BaAg2Al2 (P4/nmm)

The starting structure is a calculated one from the Alexandria database (agm002328029).

How was it computed?
We optimised the atoms and lattice with plane-wave r2SCAN in our DFT code, keeping the symmetry. We then ran the hybrid HSE06 (our DFT code) on the result. For comparison we relaxed it with PBEsol (our DFT code) and the machine-learned potential PET-OMat-S.

Computing times, on virtual CPUs of a shared Intel Xeon server
Method | k-points | One run
r2SCAN (our DFT code) | 7×7×3 | 3.5 min on 1 CPU
r2SCAN (VASP) | 7×7×3 | not given
PBEsol (our DFT code) | 7×7×3 | 98 s on 1 CPU
r2SCAN+SOC (our DFT code) | 7×7×3 | 2.2 min on 2 CPUs
HSE06 (our DFT code) | 7×7×3 | 4 min on 6 CPUs
HSEsol (our DFT code) | 7×7×3 | 3.4 min on 6 CPUs
PET-OMat-S | n/a | under 1 s on 1 CPU
One run is the wall time to compute the 10-atom cell from scratch, at fixed geometry with those k-points, plus any analysis of its bands, orbitals and charges, which differs between methods.

HSE06 tends to make a metal's bands too wide and its moments too large, so a GGA is often nearer to measurement. The density of states is a broadened average over interpolated bands, and can be 20% or more from the value at the Fermi level itself.

Where are the atoms?
The crystal is tetragonal, P4/nmm (No. 129, origin choice 1), with a = 4.609 Å, c = 11.195 Å. Its sites are Al 2b (0, 0, 1/2), 2c (0, 1/2, 0.1170); Ag 2a (0, 0, 0), 2c (0, 1/2, 0.3732); Ba 2c (1/2, 0, 0.2509).

What is known of its stability?
At 0 K, PBEsol finds no imaginary vibration at the zone centre, though PET-OMat-S finds it unstable, with imaginary vibration in a supercell of 40 atoms (down to 29i cm⁻¹).

What does the calculation predict?
Property | r2SCAN | HSE06 | PBEsol | PET-OMat-S
Formation energy (eV/atom) | −0.213 | n/a | −0.231 | −0.208
Volume per atom (Å³) | 23.78 | n/a | 22.83 | 24.06
Bulk modulus (GPa) | n/a | n/a | 58 | 49
Density of states at E_F (states/eV per atom) | 0.63 | 0.55 | 0.69 | n/a
Shear modulus (GPa) | n/a | n/a | 15 | 10
Debye temperature from elasticity (K) | n/a | n/a | 187 | 157
Highest phonon at Γ (cm⁻¹) | n/a | n/a | 241 | 234

It has no band gap in r2SCAN. It has none in HSE06 or HSEsol either.